Relaxed structures: CaSiO3

In CaSiO3, one Ca atom in 8 was replaced by Na, Sr or Ag. All runs used one cell of 40 atoms, in which the atoms and the lattice relaxed.

CaSiO3 (Pm-3m), relaxed in PBEsol+D3(BJ) (VASP):
{"group": "Pm-3m", "cell": {"a": 3.553}, "sites": [["Ca", "1a", 0, 0, 0], ["O", "3c", 0, 0.5, 0.5], ["Si", "1b", 0.5, 0.5, 0.5]]}

CaSiO3 (Pm-3m), relaxed in mBEEF (VASP):
{"group": "Pm-3m", "cell": {"a": 3.579}, "sites": [["Ca", "1a", 0, 0, 0], ["O", "3c", 0, 0.5, 0.5], ["Si", "1b", 0.5, 0.5, 0.5]]}

CaSiO3 (Pm-3m), relaxed in r2SCAN+D3(BJ)-ATM+SOC (our DFT code):
{"group": "Pm-3m", "cell": {"a": 3.563}, "sites": [["Ca", "1a", 0, 0, 0], ["O", "3c", 0, 0.5, 0.5], ["Si", "1b", 0.5, 0.5, 0.5]]}

Na substituting for Ca in CaSiO3 (Pm-3m), 1 in 8, relaxed in r2SCAN (our DFT code):
{"group": "Pm-3m", "cell": {"a": 7.131}, "sites": [["Ca", "1b", 0.5, 0.5, 0.5], ["Ca", "3c", 0, 0.5, 0.5], ["Ca", "3d", 0, 0, 0.5], ["Na", "1a", 0, 0, 0], ["O", "12i", 0, 0.2522, 0.2522], ["O", "12j", 0.2502, 0.2502, 0.5], ["Si", "8g", 0.248, 0.248, 0.248]]}

Na substituting for Ca in CaSiO3 (Pm-3m), 1 in 8, relaxed in PBEsol (our DFT code):
{"group": "Pm-3m", "cell": {"a": 7.133}, "sites": [["Ca", "1b", 0.5, 0.5, 0.5], ["Ca", "3c", 0, 0.5, 0.5], ["Ca", "3d", 0, 0, 0.5], ["Na", "1a", 0, 0, 0], ["O", "12i", 0, 0.2527, 0.2527], ["O", "12j", 0.2504, 0.2504, 0.5], ["Si", "8g", 0.2482, 0.2482, 0.2482]]}

Na substituting for Ca in CaSiO3 (Pm-3m), 1 in 8, relaxed in PBEsol+D3(BJ) (VASP):
{"group": "Pm-3m", "cell": {"a": 7.097}, "sites": [["Ca", "1b", 0.5, 0.5, 0.5], ["Ca", "3c", 0, 0.5, 0.5], ["Ca", "3d", 0, 0, 0.5], ["Na", "1a", 0, 0, 0], ["O", "12i", 0, 0.2525, 0.2525], ["O", "12j", 0.2504, 0.2504, 0.5], ["Si", "8g", 0.2482, 0.2482, 0.2482]]}

Na substituting for Ca in CaSiO3 (Pm-3m), 1 in 8, relaxed in mBEEF (VASP):
{"group": "Pm-3m", "cell": {"a": 7.143}, "sites": [["Ca", "1b", 0.5, 0.5, 0.5], ["Ca", "3c", 0, 0.5, 0.5], ["Ca", "3d", 0, 0, 0.5], ["Na", "1a", 0, 0, 0], ["O", "12i", 0, 0.2516, 0.2516], ["O", "12j", 0.2499, 0.2499, 0.5], ["Si", "8g", 0.2476, 0.2476, 0.2476]]}

Na substituting for Ca in CaSiO3 (Pm-3m), 1 in 8, relaxed in r2SCAN+D3(BJ)-ATM+SOC (our DFT code):
{"group": "Pm-3m", "cell": {"a": 7.116}, "sites": [["Ca", "1b", 0.5, 0.5, 0.5], ["Ca", "3c", 0, 0.5, 0.5], ["Ca", "3d", 0, 0, 0.5], ["Na", "1a", 0, 0, 0], ["O", "12i", 0, 0.2522, 0.2522], ["O", "12j", 0.2502, 0.2502, 0.5], ["Si", "8g", 0.248, 0.248, 0.248]]}

Sr substituting for Ca in CaSiO3 (Pm-3m), 1 in 8, relaxed in r2SCAN (our DFT code):
{"group": "Pm-3m", "cell": {"a": 7.164}, "sites": [["Ca", "1b", 0.5, 0.5, 0.5], ["Ca", "3c", 0, 0.5, 0.5], ["Ca", "3d", 0, 0, 0.5], ["O", "12i", 0, 0.2528, 0.2528], ["O", "12j", 0.2509, 0.2509, 0.5], ["Si", "8g", 0.2514, 0.2514, 0.2514], ["Sr", "1a", 0, 0, 0]]}

Sr substituting for Ca in CaSiO3 (Pm-3m), 1 in 8, relaxed in PBEsol (our DFT code):
{"group": "Pm-3m", "cell": {"a": 7.162}, "sites": [["Ca", "1b", 0.5, 0.5, 0.5], ["Ca", "3c", 0, 0.5, 0.5], ["Ca", "3d", 0, 0, 0.5], ["O", "12i", 0, 0.2527, 0.2527], ["O", "12j", 0.2508, 0.2508, 0.5], ["Si", "8g", 0.2512, 0.2512, 0.2512], ["Sr", "1a", 0, 0, 0]]}

Sr substituting for Ca in CaSiO3 (Pm-3m), 1 in 8, relaxed in PBEsol+D3(BJ) (VASP):
{"group": "Pm-3m", "cell": {"a": 7.126}, "sites": [["Ca", "1b", 0.5, 0.5, 0.5], ["Ca", "3c", 0, 0.5, 0.5], ["Ca", "3d", 0, 0, 0.5], ["O", "12i", 0, 0.2527, 0.2527], ["O", "12j", 0.2508, 0.2508, 0.5], ["Si", "8g", 0.2512, 0.2512, 0.2512], ["Sr", "1a", 0, 0, 0]]}

Sr substituting for Ca in CaSiO3 (Pm-3m), 1 in 8, relaxed in mBEEF (VASP):
{"group": "Pm-3m", "cell": {"a": 7.179}, "sites": [["Ca", "1b", 0.5, 0.5, 0.5], ["Ca", "3c", 0, 0.5, 0.5], ["Ca", "3d", 0, 0, 0.5], ["O", "12i", 0, 0.2527, 0.2527], ["O", "12j", 0.2509, 0.2509, 0.5], ["Si", "8g", 0.2514, 0.2514, 0.2514], ["Sr", "1a", 0, 0, 0]]}

Sr substituting for Ca in CaSiO3 (Pm-3m), 1 in 8, relaxed in r2SCAN+D3(BJ)-ATM+SOC (our DFT code):
{"group": "Pm-3m", "cell": {"a": 7.149}, "sites": [["Ca", "1b", 0.5, 0.5, 0.5], ["Ca", "3c", 0, 0.5, 0.5], ["Ca", "3d", 0, 0, 0.5], ["O", "12i", 0, 0.2528, 0.2528], ["O", "12j", 0.2509, 0.2509, 0.5], ["Si", "8g", 0.2513, 0.2513, 0.2513], ["Sr", "1a", 0, 0, 0]]}

Sr substituting for Ca in CaSiO3 (Pm-3m), 1 in 8, relaxed in HSE06 (our DFT code):
{"group": "Pm-3m", "cell": {"a": 7.156}, "sites": [["Ca", "1b", 0.5, 0.5, 0.5], ["Ca", "3c", 0, 0.5, 0.5], ["Ca", "3d", 0, 0, 0.5], ["O", "12i", 0, 0.2527, 0.2527], ["O", "12j", 0.2509, 0.2509, 0.5], ["Si", "8g", 0.2513, 0.2513, 0.2513], ["Sr", "1a", 0, 0, 0]]}

Sr substituting for Ca in CaSiO3 (Pm-3m), 1 in 8, relaxed in HISS (our DFT code):
{"group": "Pm-3m", "cell": {"a": 7.126}, "sites": [["Ca", "1b", 0.5, 0.5, 0.5], ["Ca", "3c", 0, 0.5, 0.5], ["Ca", "3d", 0, 0, 0.5], ["O", "12i", 0, 0.2526, 0.2526], ["O", "12j", 0.2508, 0.2508, 0.5], ["Si", "8g", 0.2513, 0.2513, 0.2513], ["Sr", "1a", 0, 0, 0]]}

Ag substituting for Ca in CaSiO3 (Pm-3m), 1 in 8, relaxed in r2SCAN (our DFT code):
{"group": "Pm-3m", "cell": {"a": 7.149}, "sites": [["Ag", "1a", 0, 0, 0], ["Ca", "1b", 0.5, 0.5, 0.5], ["Ca", "3c", 0, 0.5, 0.5], ["Ca", "3d", 0, 0, 0.5], ["O", "12i", 0, 0.2544, 0.2544], ["O", "12j", 0.2508, 0.2508, 0.5], ["Si", "8g", 0.2491, 0.2491, 0.2491]]}

Ag substituting for Ca in CaSiO3 (Pm-3m), 1 in 8, relaxed in PBEsol (our DFT code):
{"group": "Pm-3m", "cell": {"a": 7.148}, "sites": [["Ag", "1a", 0, 0, 0], ["Ca", "1b", 0.5, 0.5, 0.5], ["Ca", "3c", 0, 0.5, 0.5], ["Ca", "3d", 0, 0, 0.5], ["O", "12i", 0, 0.2548, 0.2548], ["O", "12j", 0.2509, 0.2509, 0.5], ["Si", "8g", 0.2491, 0.2491, 0.2491]]}

Ag substituting for Ca in CaSiO3 (Pm-3m), 1 in 8, relaxed in PBEsol+D3(BJ) (VASP):
{"group": "Pm-3m", "cell": {"a": 7.111}, "sites": [["Ag", "1a", 0, 0, 0], ["Ca", "1b", 0.5, 0.5, 0.5], ["Ca", "3c", 0, 0.5, 0.5], ["Ca", "3d", 0, 0, 0.5], ["O", "12i", 0, 0.2545, 0.2545], ["O", "12j", 0.2509, 0.2509, 0.5], ["Si", "8g", 0.2491, 0.2491, 0.2491]]}

Ag substituting for Ca in CaSiO3 (Pm-3m), 1 in 8, relaxed in mBEEF (VASP):
{"group": "Pm-3m", "cell": {"a": 7.164}, "sites": [["Ag", "1a", 0, 0, 0], ["Ca", "1b", 0.5, 0.5, 0.5], ["Ca", "3c", 0, 0.5, 0.5], ["Ca", "3d", 0, 0, 0.5], ["O", "12i", 0, 0.2542, 0.2542], ["O", "12j", 0.2507, 0.2507, 0.5], ["Si", "8g", 0.2489, 0.2489, 0.2489]]}

Ag substituting for Ca in CaSiO3 (Pm-3m), 1 in 8, relaxed in r2SCAN+D3(BJ)-ATM+SOC (our DFT code):
{"group": "Pm-3m", "cell": {"a": 7.133}, "sites": [["Ag", "1a", 0, 0, 0], ["Ca", "1b", 0.5, 0.5, 0.5], ["Ca", "3c", 0, 0.5, 0.5], ["Ca", "3d", 0, 0, 0.5], ["O", "12i", 0, 0.2542, 0.2542], ["O", "12j", 0.2508, 0.2508, 0.5], ["Si", "8g", 0.2492, 0.2492, 0.2492]]}
